Relaxed structures: Zr2HgAl

In Zr2HgAl, every Al atom was replaced by Ga or Sn. Each began in the structure of Zr2HgAl, and the atoms and the lattice relaxed within its symmetry.

Zr2HgAl (P4/mmm), relaxed in r2SCAN (VASP):
{"group": "P4/mmm", "cell": {"a": 3.056, "c": 8.613}, "sites": [["Al", "1d", 0.5, 0.5, 0.5], ["Hg", "1c", 0.5, 0.5, 0], ["Zr", "2g", 0, 0, 0.265]]}

Zr2HgAl (P4/mmm), relaxed in TM (VASP):
{"group": "P4/mmm", "cell": {"a": 3.043, "c": 8.546}, "sites": [["Al", "1d", 0.5, 0.5, 0.5], ["Hg", "1c", 0.5, 0.5, 0], ["Zr", "2g", 0, 0, 0.2649]]}

Zr2HgGa (P4/mmm), relaxed in PBEsol (VASP):
{"group": "P4/mmm", "cell": {"a": 3.034, "c": 8.365}, "sites": [["Ga", "1d", 0.5, 0.5, 0.5], ["Hg", "1c", 0.5, 0.5, 0], ["Zr", "2g", 0, 0, 0.2688]]}

Zr2HgGa (P4/mmm), relaxed in TM (VASP):
{"group": "P4/mmm", "cell": {"a": 3.048, "c": 8.393}, "sites": [["Ga", "1d", 0.5, 0.5, 0.5], ["Hg", "1c", 0.5, 0.5, 0], ["Zr", "2g", 0, 0, 0.2695]]}

Zr2HgSn (P4/mmm), relaxed in PBEsol (VASP):
{"group": "P4/mmm", "cell": {"a": 3.145, "c": 8.499}, "sites": [["Hg", "1c", 0.5, 0.5, 0], ["Sn", "1d", 0.5, 0.5, 0.5], ["Zr", "2g", 0, 0, 0.2482]]}

Zr2HgSn (P4/mmm), relaxed in TM (VASP):
{"group": "P4/mmm", "cell": {"a": 3.152, "c": 8.531}, "sites": [["Hg", "1c", 0.5, 0.5, 0], ["Sn", "1d", 0.5, 0.5, 0.5], ["Zr", "2g", 0, 0, 0.2494]]}

Zr2HgGa (P4/mmm), held on the lattice of Zr2HgAl, relaxed in r2SCAN (VASP):
{"group": "P4/mmm", "cell": {"a": 3.056, "c": 8.613}, "sites": [["Ga", "1d", 0.5, 0.5, 0.5], ["Hg", "1c", 0.5, 0.5, 0], ["Zr", "2g", 0, 0, 0.27]]}

Zr2HgGa (P4/mmm), held on the lattice of Zr2HgAl, relaxed in PBEsol (VASP):
{"group": "P4/mmm", "cell": {"a": 3.029, "c": 8.536}, "sites": [["Ga", "1d", 0.5, 0.5, 0.5], ["Hg", "1c", 0.5, 0.5, 0], ["Zr", "2g", 0, 0, 0.2699]]}

Zr2HgGa (P4/mmm), held on the lattice of Zr2HgAl, relaxed in TM (VASP):
{"group": "P4/mmm", "cell": {"a": 3.043, "c": 8.546}, "sites": [["Ga", "1d", 0.5, 0.5, 0.5], ["Hg", "1c", 0.5, 0.5, 0], ["Zr", "2g", 0, 0, 0.2706]]}
